Relaxed structures: CaYGaO4

In CaYGaO4, every Ca atom was replaced by Mg, Sr or Pb. Each began in the structure of CaYGaO4, and the atoms and the lattice relaxed within its symmetry.

SrYGaO4 (I4mm), unstable to distortion according to a learned potential, relaxed in PBE (Quantum ESPRESSO):
{"group": "I4mm", "cell": {"a": 3.836, "c": 12.241}, "sites": [["Ga", "2a", 0, 0, 0.9971], ["O", "2a", 0, 0, 0.1651], ["O", "2a", 0, 0, 0.8221], ["O", "4b", 0, 0.5, 0.0108], ["Sr", "2a", 0, 0, 0.3548], ["Y", "2a", 0, 0, 0.6392]]}
